Relaxed structures: PbTiO3

Hydrostatic pressure was applied to PbTiO3. The atoms and the lattice relaxed at each pressure.

PbTiO3 (P4mm), relaxed in r2SCAN (GPAW):
{"group": "P4mm", "cell": {"a": 3.852, "c": 4.462}, "sites": [["O", "1b", 0.5, 0.5, 0.9821], ["O", "2c", 0, 0.5, 0.4884], ["Pb", "1a", 0, 0, 0.1402], ["Ti", "1b", 0.5, 0.5, 0.5911]]}

PbTiO3 (P4mm), at 4 GPa, relaxed in LDA (GPAW):
{"group": "P4mm", "cell": {"a": 3.845, "c": 3.957}, "sites": [["O", "1b", 0.5, 0.5, 0.0204], ["O", "2c", 0, 0.5, 0.5039], ["Pb", "1a", 0, 0, 0.0954], ["Ti", "1b", 0.5, 0.5, 0.5665]]}

PbTiO3 (P4mm), at 4 GPa, relaxed in r2SCAN (GPAW):
{"group": "P4mm", "cell": {"a": 3.883, "c": 4.098}, "sites": [["O", "1b", 0.5, 0.5, 0.0088], ["O", "2c", 0, 0.5, 0.4984], ["Pb", "1a", 0, 0, 0.1099], ["Ti", "1b", 0.5, 0.5, 0.5747]]}

PbTiO3 (P4mm), at 8 GPa, relaxed in PBE (VASP):
{"group": "P4mm", "cell": {"a": 3.893, "c": 4.018}, "sites": [["O", "1b", 0.5, 0.5, 0.0181], ["O", "2c", 0, 0.5, 0.5072], ["Pb", "1a", 0, 0, 0.0905], ["Ti", "1b", 0.5, 0.5, 0.5672]]}

PbTiO3 (P4mm), at 8 GPa, relaxed in LDA (GPAW):
{"group": "P4mm", "cell": {"a": 3.827, "c": 3.902}, "sites": [["O", "1b", 0.5, 0.5, 0.0257], ["O", "2c", 0, 0.5, 0.5081], ["Pb", "1a", 0, 0, 0.0856], ["Ti", "1b", 0.5, 0.5, 0.5627]]}

PbTiO3 (P4mm), at 16 GPa, relaxed in PBE (VASP):
{"group": "P4mm", "cell": {"a": 3.859, "c": 3.898}, "sites": [["O", "1b", 0.5, 0.5, 0.0297], ["O", "2c", 0, 0.5, 0.5182], ["Pb", "1a", 0, 0, 0.0673], ["Ti", "1b", 0.5, 0.5, 0.5569]]}

PbTiO3 (P4mm), at 16 GPa, relaxed in LDA (GPAW):
{"group": "P4mm", "cell": {"a": 3.792, "c": 3.832}, "sites": [["O", "1b", 0.5, 0.5, 0.0319], ["O", "2c", 0, 0.5, 0.5145], ["Pb", "1a", 0, 0, 0.0715], ["Ti", "1b", 0.5, 0.5, 0.5578]]}
